AgCuSn4 (P4/mmm)

AgCuSn4 was derived from AgCuGa4 (P4/mmm) by replacing Ga by Sn.

How was it computed?
r2SCAN: meta-GGA DFT (our DFT code), gave the structure
HSE06: hybrid DFT (our DFT code), relaxed for itself
PBEsol: plane-wave DFT (our DFT code), relaxed for itself

Computing times, on virtual CPUs of a shared AMD EPYC server
Method | k-points | One run
r2SCAN (our DFT code) | 9×9×6 | 78 s on 1 CPU
r2SCAN (GPAW) | 9×9×6 | not given
PBEsol (our DFT code) | 9×9×6 | 36 s on 1 CPU
rMGGAC (VASP) | 9×9×6 | not given
r2SCAN+D3(BJ) (our DFT code) | 9×9×6 | 32 s on 1 CPU
HSE06 (our DFT code) | 7×7×5 | 30 s on 6 CPUs
One run is the wall time to compute the 6-atom cell from scratch, at fixed geometry with those k-points, plus any analysis of its bands, orbitals and charges, which differs between methods.

HSE06 tends to make a metal's bands too wide and its moments too large, so a GGA is often nearer to measurement. The density of states is a broadened average over interpolated bands, and can be 20% or more from the value at the Fermi level itself.

What does the calculation predict?
Property | Method and value
Formation energy (eV/atom) | r2SCAN gives 0.113, HSE06 gives 0.089, PBEsol gives −0.003
Volume per atom (Å³) | r2SCAN gives 23.86, HSE06 gives 23.95, PBEsol gives 23.33
Bulk modulus (GPa) | HSE06 gives 64, PBEsol gives 69
Density of states at E_F (states/eV per atom) | r2SCAN gives 0.44, HSE06 gives 0.39, PBEsol gives 0.46
Highest phonon at Γ (cm⁻¹) | r2SCAN gives 142, HSE06 gives 143, PBEsol gives 149

It has no band gap in r2SCAN. It has none in HSE06 either.

What is known of its stability?
At 0 K, r2SCAN finds no imaginary vibration at the zone centre. In r2SCAN it is unstable against its elements.

Where are the atoms?
The crystal is tetragonal (P4/mmm). Its primitive cell in JSON:
{"lattice_angstrom": [[4.6395, 0.0, 0.0], [0.0, 4.6395, 0.0], [0.0, 0.0, 6.6512]], "species": ["Cu", "Sn", "Sn", "Sn", "Sn", "Ag"], "fractional": [[0.0, 0.0, 0.0], [0.0, 0.5, 0.2363], [0.0, 0.5, 0.7637], [0.5, 0.0, 0.2363], [0.5, 0.0, 0.7637], [0.5, 0.5, 0.5]]}